Relaxed structures: HfSe2

In HfSe2, every Hf atom was replaced by Zr or Sn. Each began in the structure of HfSe2, and the atoms and the lattice relaxed within its symmetry.

HfSe2 (P-3m1), relaxed in PBE+D3(BJ) (GPAW):
{"group": "P-3m1", "cell": {"a": 3.72, "c": 6.082}, "sites": [["Hf", "1a", 0, 0, 0], ["Se", "2d", "1/3", "2/3", 0.2609]]}
